Relaxed structures: ScNi2Al

In ScNi2Al, one Ni atom in 16 was replaced by Co, Cu or Zn. All runs used one cell of 32 atoms, in which the atoms and the lattice relaxed.

ScNi2Al (Fm-3m), relaxed in HSE06:
{"group": "Fm-3m", "cell": {"a": 6.019}, "sites": [["Al", "4b", 0, 0, 0.5], ["Ni", "8c", 0.25, 0.25, 0.25], ["Sc", "4a", 0, 0, 0]]}

ScNi2Al (Fm-3m), relaxed in HSE12:
{"group": "Fm-3m", "cell": {"a": 6.01}, "sites": [["Al", "4b", 0, 0, 0.5], ["Ni", "8c", 0.25, 0.25, 0.25], ["Sc", "4a", 0, 0, 0]]}

Co substituting for Ni in ScNi2Al (Fm-3m), 1 in 16, relaxed in r2SCAN:
{"group": "F-43m", "cell": {"a": 12.005}, "sites": [["Al", "16e", 0.1243, 0.1243, 0.8757], ["Al", "16e", 0.125, 0.125, 0.375], ["Co", "4a", 0, 0, 0], ["Ni", "4b", 0, 0, 0.5], ["Ni", "4c", 0.25, 0.25, 0.25], ["Ni", "4d", 0.25, 0.25, 0.75], ["Ni", "24f", 0, 0, 0.2488], ["Ni", "24g", 0.0001, 0.25, 0.25], ["Sc", "16e", 0.1246, 0.1246, 0.1246], ["Sc", "16e", 0.1251, 0.1251, 0.6251]]}

Co substituting for Ni in ScNi2Al (Fm-3m), 1 in 16, relaxed in PBEsol:
{"group": "F-43m", "cell": {"a": 11.953}, "sites": [["Al", "16e", 0.1243, 0.1243, 0.8757], ["Al", "16e", 0.1251, 0.1251, 0.3749], ["Co", "4a", 0, 0, 0], ["Ni", "4b", 0, 0, 0.5], ["Ni", "4c", 0.25, 0.25, 0.25], ["Ni", "4d", 0.25, 0.25, 0.75], ["Ni", "24f", 0, 0, 0.2492], ["Ni", "24g", 0, 0.25, 0.25], ["Sc", "16e", 0.1245, 0.1245, 0.1245], ["Sc", "16e", 0.1251, 0.1251, 0.6251]]}

Co substituting for Ni in ScNi2Al (Fm-3m), 1 in 16, relaxed in HSE06:
{"group": "F-43m", "cell": {"a": 12.026}, "sites": [["Al", "16e", 0.1241, 0.1241, 0.8759], ["Al", "16e", 0.1249, 0.1249, 0.3751], ["Co", "4a", 0, 0, 0], ["Ni", "4b", 0, 0, 0.5], ["Ni", "4c", 0.25, 0.25, 0.25], ["Ni", "4d", 0.25, 0.25, 0.75], ["Ni", "24f", 0, 0, 0.2471], ["Ni", "24g", 0.0004, 0.25, 0.25], ["Sc", "16e", 0.1247, 0.1247, 0.1247], ["Sc", "16e", 0.1251, 0.1251, 0.6251]]}

Co substituting for Ni in ScNi2Al (Fm-3m), 1 in 16, relaxed in HSE12:
{"group": "F-43m", "cell": {"a": 12.01}, "sites": [["Al", "16e", 0.1241, 0.1241, 0.8759], ["Al", "16e", 0.1248, 0.1248, 0.3752], ["Co", "4a", 0, 0, 0], ["Ni", "4b", 0, 0, 0.5], ["Ni", "4c", 0.25, 0.25, 0.25], ["Ni", "4d", 0.25, 0.25, 0.75], ["Ni", "24f", 0, 0, 0.2462], ["Ni", "24g", 0.0005, 0.25, 0.25], ["Sc", "16e", 0.1248, 0.1248, 0.1248], ["Sc", "16e", 0.1251, 0.1251, 0.6251]]}

Cu substituting for Ni in ScNi2Al (Fm-3m), 1 in 16, relaxed in r2SCAN:
{"group": "F-43m", "cell": {"a": 12.034}, "sites": [["Al", "16e", 0.1248, 0.1248, 0.3752], ["Al", "16e", 0.1259, 0.1259, 0.8741], ["Cu", "4a", 0, 0, 0], ["Ni", "4b", 0, 0, 0.5], ["Ni", "4c", 0.25, 0.25, 0.25], ["Ni", "4d", 0.25, 0.25, 0.75], ["Ni", "24f", 0, 0, 0.2513], ["Ni", "24g", 0.0001, 0.25, 0.75], ["Sc", "16e", 0.125, 0.125, 0.625], ["Sc", "16e", 0.1261, 0.1261, 0.1261]]}

Cu substituting for Ni in ScNi2Al (Fm-3m), 1 in 16, relaxed in PBEsol:
{"group": "F-43m", "cell": {"a": 11.982}, "sites": [["Al", "16e", 0.1248, 0.1248, 0.3752], ["Al", "16e", 0.1259, 0.1259, 0.8741], ["Cu", "4a", 0, 0, 0], ["Ni", "4b", 0, 0, 0.5], ["Ni", "4c", 0.25, 0.25, 0.25], ["Ni", "4d", 0.25, 0.25, 0.75], ["Ni", "24f", 0, 0, 0.251], ["Ni", "24g", 0.0001, 0.25, 0.75], ["Sc", "16e", 0.1249, 0.1249, 0.6249], ["Sc", "16e", 0.1261, 0.1261, 0.1261]]}

Cu substituting for Ni in ScNi2Al (Fm-3m), 1 in 16, relaxed in HSE06:
{"group": "F-43m", "cell": {"a": 12.062}, "sites": [["Al", "16e", 0.1248, 0.1248, 0.3752], ["Al", "16e", 0.1261, 0.1261, 0.8739], ["Cu", "4a", 0, 0, 0], ["Ni", "4b", 0, 0, 0.5], ["Ni", "4c", 0.25, 0.25, 0.25], ["Ni", "4d", 0.25, 0.25, 0.75], ["Ni", "24f", 0, 0, 0.2522], ["Ni", "24g", 0.0001, 0.25, 0.75], ["Sc", "16e", 0.125, 0.125, 0.625], ["Sc", "16e", 0.1265, 0.1265, 0.1265]]}

Cu substituting for Ni in ScNi2Al (Fm-3m), 1 in 16, relaxed in HSE12:
{"group": "F-43m", "cell": {"a": 12.045}, "sites": [["Al", "16e", 0.1248, 0.1248, 0.3752], ["Al", "16e", 0.1261, 0.1261, 0.8739], ["Cu", "4a", 0, 0, 0], ["Ni", "4b", 0, 0, 0.5], ["Ni", "4c", 0.25, 0.25, 0.25], ["Ni", "4d", 0.25, 0.25, 0.75], ["Ni", "24f", 0, 0, 0.2526], ["Ni", "24g", 0.0001, 0.25, 0.25], ["Sc", "16e", 0.1251, 0.1251, 0.6251], ["Sc", "16e", 0.1265, 0.1265, 0.1265]]}

Zn substituting for Ni in ScNi2Al (Fm-3m), 1 in 16, relaxed in r2SCAN:
{"group": "F-43m", "cell": {"a": 12.056}, "sites": [["Al", "16e", 0.1246, 0.1246, 0.3754], ["Al", "16e", 0.1273, 0.1273, 0.8727], ["Ni", "4b", 0, 0, 0.5], ["Ni", "4c", 0.25, 0.25, 0.25], ["Ni", "4d", 0.25, 0.25, 0.75], ["Ni", "24f", 0, 0, 0.2507], ["Ni", "24g", 0.0004, 0.25, 0.75], ["Sc", "16e", 0.1247, 0.1247, 0.6247], ["Sc", "16e", 0.1274, 0.1274, 0.1274], ["Zn", "4a", 0, 0, 0]]}

Zn substituting for Ni in ScNi2Al (Fm-3m), 1 in 16, relaxed in PBEsol:
{"group": "F-43m", "cell": {"a": 12.003}, "sites": [["Al", "16e", 0.1246, 0.1246, 0.3754], ["Al", "16e", 0.1274, 0.1274, 0.8726], ["Ni", "4b", 0, 0, 0.5], ["Ni", "4c", 0.25, 0.25, 0.25], ["Ni", "4d", 0.25, 0.25, 0.75], ["Ni", "24f", 0, 0, 0.2504], ["Ni", "24g", 0.0004, 0.25, 0.75], ["Sc", "16e", 0.1246, 0.1246, 0.6246], ["Sc", "16e", 0.1274, 0.1274, 0.1274], ["Zn", "4a", 0, 0, 0]]}

Zn substituting for Ni in ScNi2Al (Fm-3m), 1 in 16, relaxed in HSE06:
{"group": "F-43m", "cell": {"a": 12.085}, "sites": [["Al", "16e", 0.1245, 0.1245, 0.3755], ["Al", "16e", 0.1276, 0.1276, 0.8724], ["Ni", "4b", 0, 0, 0.5], ["Ni", "4c", 0.25, 0.25, 0.25], ["Ni", "4d", 0.25, 0.25, 0.75], ["Ni", "24f", 0, 0, 0.251], ["Ni", "24g", 0.0003, 0.25, 0.75], ["Sc", "16e", 0.1247, 0.1247, 0.6247], ["Sc", "16e", 0.1279, 0.1279, 0.1279], ["Zn", "4a", 0, 0, 0]]}

Zn substituting for Ni in ScNi2Al (Fm-3m), 1 in 16, relaxed in HSE12:
{"group": "F-43m", "cell": {"a": 12.069}, "sites": [["Al", "16e", 0.1245, 0.1245, 0.3755], ["Al", "16e", 0.1276, 0.1276, 0.8724], ["Ni", "4b", 0, 0, 0.5], ["Ni", "4c", 0.25, 0.25, 0.25], ["Ni", "4d", 0.25, 0.25, 0.75], ["Ni", "24f", 0, 0, 0.2514], ["Ni", "24g", 0.0001, 0.25, 0.75], ["Sc", "16e", 0.1248, 0.1248, 0.6248], ["Sc", "16e", 0.128, 0.128, 0.128], ["Zn", "4a", 0, 0, 0]]}
